Tetragonal V4CrTe4 from first principles

This crystal was modelled from V5Te4 (I4/m) by replacing 20% of the V by Cr in an ordered pattern.

How was it computed?
Structure relaxed by r2SCAN in the program VASP. Also run on that structure: the hybrid HSE06 (VASP). Relaxed separately: PBEsol (Quantum ESPRESSO) and the machine-learned potential MACE-MPA-0.

Computing times, on virtual CPUs of a shared Intel Xeon server
Method | k-points | One run
r2SCAN (VASP) | 9×9×9 | not given
r2SCAN (GPAW) | 9×9×9 | 10 min on 8 CPUs
PBEsol (Quantum ESPRESSO) | 9×9×9 | not given
HSE06 (VASP) | 5×5×5 | not given
MACE-MPA-0 | n/a | under 1 s on 1 CPU
PBEsol+DMFT (w2dynamics) | 10×10×10 | not given
One run is the wall time to compute the 9-atom cell from scratch, at fixed geometry with those k-points, plus any analysis of its bands, orbitals and charges, which differs between methods. DMFT's k-points and times are for primitive cells, which can have fewer atoms, and one run covers its bands and all the iterations of its loop.

A machine-learned potential finds that this structure, once disturbed, distorts and gains at least 5 meV per atom. The properties listed below are for a state with no moment on Cr. Spin-orbit coupling is left out of the properties listed below, though the crystal holds Te.

Where are the atoms?
data_V4CrTe4
_symmetry_space_group_name_H-M 'I4/m'
_symmetry_Int_Tables_number 87
_cell_length_a 9.597
_cell_length_b 9.597
_cell_length_c 4.019
_cell_angle_alpha 90
_cell_angle_beta 90
_cell_angle_gamma 90
loop_
_atom_site_label
_atom_site_fract_x
_atom_site_fract_y
_atom_site_fract_z
Cr1 0 0 0
V1 0.3441 0.4126 0
Te1 0.0727 0.2731 0

What does the calculation predict?
Property | Method and value
Band gap (eV) | r2SCAN gives 0.30, HSE06 gives 0.66, PBEsol gives 0.07
Formation energy (eV/atom) | r2SCAN gives −0.343, PBEsol gives −0.275, MACE-MPA-0 gives −0.260
Volume per atom (Å³) | r2SCAN gives 20.57, PBEsol gives 19.50, MACE-MPA-0 gives 20.64
Harmonic-mean electron mass (m_e) | r2SCAN gives 1.002
Harmonic-mean hole mass (m_e) | r2SCAN gives 0.51

In r2SCAN the gap is indirect; the valence edge is mainly Cr d; the conduction edge is mainly V d. Dynamical mean-field theory (PBEsol+DMFT in w2dynamics; U = 4.5 eV and J = 0.7 eV on Cr d; U = 4.9 eV and J = 0.64 eV on V d; a static U of 2 eV on Te p) describes the paramagnet at 600 K. Such results depend on U and J, and some true Mott insulators stay metals. The paramagnet is a semimetal, or has a gap too narrow to survive at this temperature. It has no large unscreened d moment.

What is known of its stability?
At 0 K, MACE-MPA-0 finds it unstable, with imaginary vibration at the zone centre (down to 36i cm⁻¹).